Computed properties of Y2Sc2AlInAs6 (P2/m)

This crystal was built from YScInN3 (P2/m; itself made from ScN by substitution) by replacing 50% of the In by Al in an ordered pattern, then replacing N by As.

We optimised the atoms and lattice with plane-wave r2SCAN in VASP, keeping the symmetry. For comparison we relaxed it with PBEsol (VASP) and the machine-learned potential MACE-MPA-0.

Computing times, on virtual CPUs of a shared Intel Xeon server
Method | k-points | One run
r2SCAN (VASP) | 5×9×4 | 3.7 min on 8 CPUs
PBEsol (VASP) | 5×9×4 | 4.2 min on 4 CPUs
MACE-MPA-0 | n/a | under 1 s on 1 CPU
One run is the wall time to compute the 12-atom cell from scratch, at fixed geometry with those k-points, plus any analysis of its bands, orbitals and charges, which differs between methods.

The density of states is a broadened average over interpolated bands, and can be 20% or more from the value at the Fermi level itself.

data_Y2Sc2AlInAs6
_symmetry_space_group_name_H-M 'P2/m'
_symmetry_Int_Tables_number 10
_cell_length_a 6.882
_cell_length_b 3.979
_cell_length_c 9.709
_cell_angle_alpha 90
_cell_angle_beta 90.07
_cell_angle_gamma 90
loop_
_atom_site_label
_atom_site_fract_x
_atom_site_fract_y
_atom_site_fract_z
As1 0.6668 0 0.1571
As2 0.1647 0.5 0.1546
As3 0 0 0.5
As4 0.5 0.5 0.5
Sc1 0.3325 0 0.3325
Y1 0.1667 0.5 0.6714
Al1 0 0 0
In1 0.5 0.5 0

At 0 K, MACE-MPA-0 finds no imaginary vibration in a supercell of 48 atoms.

Formation energy (eV/atom): r2SCAN gives −1.093, PBEsol gives −0.912, MACE-MPA-0 gives −0.875
Volume per atom (Å³): r2SCAN gives 22.16, PBEsol gives 21.55, MACE-MPA-0 gives 22.40
Bulk modulus (GPa): MACE-MPA-0 gives 76
Density of states within 0.4 eV of E_F (states/eV per atom): r2SCAN gives 0.15, PBEsol gives 0.24

It has no band gap in r2SCAN, and the states at the Fermi level are mainly As p and Sc d.